Relaxed structures: ScGe2SbTe5

One point defect at a time was put into ScGe2SbTe5: Sb vacancy; Te vacancy (next to 3 Sb). The perfect cell has 36 atoms. Its lattice was held, and the atoms relaxed.

A neutral Sb vacancy in ScGe2SbTe5 (P3m1), 36-atom cell, spin-polarized, relaxed in rVV10:
{"group": "P3m1", "cell": {"a": 8.568, "c": 17.278}, "sites": [["Ge", "1b", "1/3", "2/3", 0.1143], ["Ge", "1c", "2/3", "1/3", 0.9018], ["Ge", "3d", 0.1675, 0.3351, 0.9009], ["Ge", "3d", 0.3267, 0.1633, 0.1143], ["Sb", "3d", 0.505, 0.0099, 0.3385], ["Sc", "1a", 0, 0, 0.6776], ["Sc", "3d", 0.5007, 0.0013, 0.677], ["Te", "1a", 0, 0, 0.9884], ["Te", "1b", "1/3", "2/3", 0.4301], ["Te", "1b", "1/3", "2/3", 0.7733], ["Te", "1c", "2/3", "1/3", 0.1982], ["Te", "1c", "2/3", "1/3", 0.5857], ["Te", "3d", 0.0006, 0.5003, 0.9887], ["Te", "3d", 0.1653, 0.3306, 0.1998], ["Te", "3d", 0.1662, 0.3323, 0.5852], ["Te", "3d", 0.3143, 0.1571, 0.423], ["Te", "3d", 0.3327, 0.1663, 0.7737]]}

A neutral Te vacancy (next to 3 Sb) in ScGe2SbTe5 (P3m1), 36-atom cell, relaxed in rVV10:
{"group": "P3m1", "cell": {"a": 8.568, "c": 17.278}, "sites": [["Ge", "1a", 0, 0, 0.1056], ["Ge", "1b", "1/3", "2/3", 0.8998], ["Ge", "3d", 0.0061, 0.5031, 0.1061], ["Ge", "3d", 0.337, 0.1685, 0.8968], ["Sb", "1c", "2/3", "1/3", 0.329], ["Sb", "3d", 0.156, 0.3121, 0.331], ["Sc", "1c", "2/3", "1/3", 0.6793], ["Sc", "3d", 0.1652, 0.3304, 0.6786], ["Te", "1a", 0, 0, 0.7819], ["Te", "1b", "1/3", "2/3", 0.2058], ["Te", "1b", "1/3", "2/3", 0.5906], ["Te", "1c", "2/3", "1/3", 0.9912], ["Te", "3d", 0.0007, 0.5004, 0.7832], ["Te", "3d", 0.0039, 0.502, 0.4235], ["Te", "3d", 0.1671, 0.3342, 0.992], ["Te", "3d", 0.3337, 0.1669, 0.1969], ["Te", "3d", 0.3339, 0.167, 0.5889]]}
